Relaxed structures: Hf2Ta3Nb2C7

The amount of Mn in Hf2Ta3Nb2C7 was varied, by putting it in place of one Nb atom in cells of 42 and 28 atoms. In each cell the atoms and the lattice relaxed.

Hf2Ta3Nb2C7 (R-3m), relaxed in PBEsol:
{"group": "R-3m", "cell": {"a": 3.171, "c": 54.465}, "sites": [["C", "3b", 0, 0, 0.5], ["C", "6c", 0, 0, 0.0731], ["C", "6c", 0, 0, 0.2131], ["C", "6c", 0, 0, 0.3566], ["Hf", "6c", 0, 0, 0.2851], ["Nb", "6c", 0, 0, 0.4299], ["Ta", "3a", 0, 0, 0], ["Ta", "6c", 0, 0, 0.1429]]}

Mn substituting for Nb in Hf2Ta3Nb2C7 (R-3m), 16.7% Mn, spin-polarized, relaxed in r2SCAN:
42
Lattice="-0.0001 -5.5187 -0.0003 4.7793 2.7594 -0.0003 -1.595 0.9209 18.2029" pbc="T T T"
Ta 1.593 -2.759 0.014
Ta 0 -0.001 0.014
Ta 3.187 0 0.014
C 0 -3.679 1.292
C 1.593 -0.92 1.292
C 3.186 1.84 1.297
Hf 0.001 -1.84 2.661
Hf 3.187 -1.84 2.66
Hf 1.594 0.919 2.66
C 1.627 -2.779 4.024
C -0.035 -0.02 4.025
C 3.186 0.04 4.024
Mn 3.182 1.842 5.17
Nb -0.002 -3.678 5.301
Nb 1.591 -0.919 5.301
C 3.185 -1.883 6.543
C -0.039 -1.817 6.543
C 1.63 0.943 6.543
Ta 1.628 -2.779 7.782
Ta -0.037 -0.021 7.782
Ta 3.186 0.042 7.782
C -0.001 -3.678 9.078
C 1.592 -0.919 9.078
C 3.185 1.84 9.095
Ta 0.001 -1.84 10.38
Ta 3.184 -1.836 10.379
Ta 1.589 0.919 10.379
C 1.59 -2.757 11.621
C 0.001 0.002 11.621
C 3.185 -0.002 11.62
Nb -0.001 -3.679 12.923
Nb 1.593 -0.919 12.923
Nb 3.186 1.84 12.92
C 0 -1.84 14.218
C 3.185 -1.837 14.217
C 1.59 0.919 14.217
Hf 1.592 -2.759 15.57
Hf -0.003 0.001 15.572
Hf 3.184 0.002 15.571
C -0.002 -3.678 16.947
C 1.591 -0.919 16.947
C 3.185 1.84 16.946

Mn substituting for Nb in Hf2Ta3Nb2C7 (R-3m), 16.7% Mn, spin-polarized, relaxed in PBEsol:
42
Lattice="0.0004 -5.4803 -0.0005 4.7462 2.7398 -0.0005 -1.5851 0.9152 18.0756" pbc="T T T"
Ta 1.583 -2.741 0.02
Ta -0.001 -0.001 0.021
Ta 3.165 0.001 0.021
C 0 -3.654 1.29
C 1.582 -0.913 1.29
C 3.164 1.827 1.299
Hf 0.003 -1.829 2.655
Hf 3.164 -1.824 2.655
Hf 1.579 0.912 2.656
C 1.624 -2.764 4.011
C -0.043 -0.024 4.012
C 3.164 0.049 4.012
Mn 3.164 1.827 5.13
Nb -0.001 -3.652 5.261
Nb 1.581 -0.913 5.261
C 3.163 -1.875 6.475
C -0.043 -1.802 6.475
C 1.623 0.939 6.475
Ta 1.609 -2.755 7.721
Ta -0.03 -0.016 7.721
Ta 3.163 0.034 7.72
C -0.001 -3.653 9.007
C 1.581 -0.912 9.007
C 3.162 1.827 9.017
Ta -0.002 -1.826 10.3
Ta 3.163 -1.826 10.298
Ta 1.58 0.914 10.299
C 1.578 -2.738 11.542
C 0 0.003 11.542
C 3.162 -0.002 11.541
Nb -0.002 -3.653 12.831
Nb 1.581 -0.912 12.831
Nb 3.162 1.827 12.831
C -0.001 -1.826 14.115
C 3.162 -1.824 14.114
C 1.579 0.914 14.114
Hf 1.58 -2.739 15.463
Hf -0.003 0.001 15.464
Hf 3.162 0.002 15.463
C -0.003 -3.652 16.83
C 1.58 -0.912 16.83
C 3.162 1.828 16.831

Mn substituting for Nb in Hf2Ta3Nb2C7 (R-3m), 25% Mn, spin-polarized, relaxed in r2SCAN:
28
Lattice="1.5914 2.7564 0 3.1828 0 0 1.5914 0.9188 -36.1399" pbc="T T T"
Ta 1.591 0.919 -35.988
C 4.774 2.756 -34.705
Hf 3.183 1.838 -33.33
C 1.591 0.919 -31.993
Mn 4.774 2.756 -30.918
C 3.183 1.838 -29.798
Ta 1.591 0.919 -28.574
C 4.774 2.756 -27.285
Ta 3.183 1.838 -25.966
C 1.591 0.919 -24.733
Nb 4.774 2.756 -23.434
C 3.183 1.838 -22.137
Hf 1.591 0.919 -20.779
C 4.774 2.756 -19.406
Ta 3.183 1.838 -18.134
C 1.591 0.919 -16.856
Hf 4.774 2.756 -15.488
C 3.183 1.838 -14.126
Nb 1.591 0.919 -12.827
C 4.774 2.756 -11.53
Ta 3.183 1.838 -10.291
C 1.591 0.919 -8.988
Ta 4.774 2.756 -7.686
C 3.183 1.838 -6.447
Nb 1.591 0.919 -5.15
C 4.774 2.756 -3.851
Hf 3.183 1.838 -2.492
C 1.591 0.919 -1.119

Mn substituting for Nb in Hf2Ta3Nb2C7 (R-3m), 25% Mn, spin-polarized, relaxed in PBEsol:
28
Lattice="1.5823 2.7405 0 3.1645 0 0 1.5823 0.9135 -35.7742" pbc="T T T"
Ta 1.582 0.914 -35.579
C 4.747 2.741 -34.306
Hf 3.165 1.827 -32.911
C 1.582 0.914 -31.612
Mn 4.747 2.741 -30.581
C 3.165 1.827 -29.564
Ta 1.582 0.914 -28.377
C 4.747 2.741 -27.059
Ta 3.165 1.827 -25.738
C 1.582 0.914 -24.523
Nb 4.747 2.741 -23.24
C 3.165 1.827 -21.948
Hf 1.582 0.914 -20.6
C 4.747 2.741 -19.237
Ta 3.165 1.827 -17.966
C 1.582 0.914 -16.7
Hf 4.747 2.741 -15.341
C 3.165 1.827 -13.983
Nb 1.582 0.914 -12.703
C 4.747 2.741 -11.417
Ta 3.165 1.827 -10.17
C 1.582 0.914 -8.882
Ta 4.747 2.741 -7.597
C 3.165 1.827 -6.352
Nb 1.582 0.914 -5.061
C 4.747 2.741 -3.784
Hf 3.165 1.827 -2.435
C 1.582 0.914 -1.061
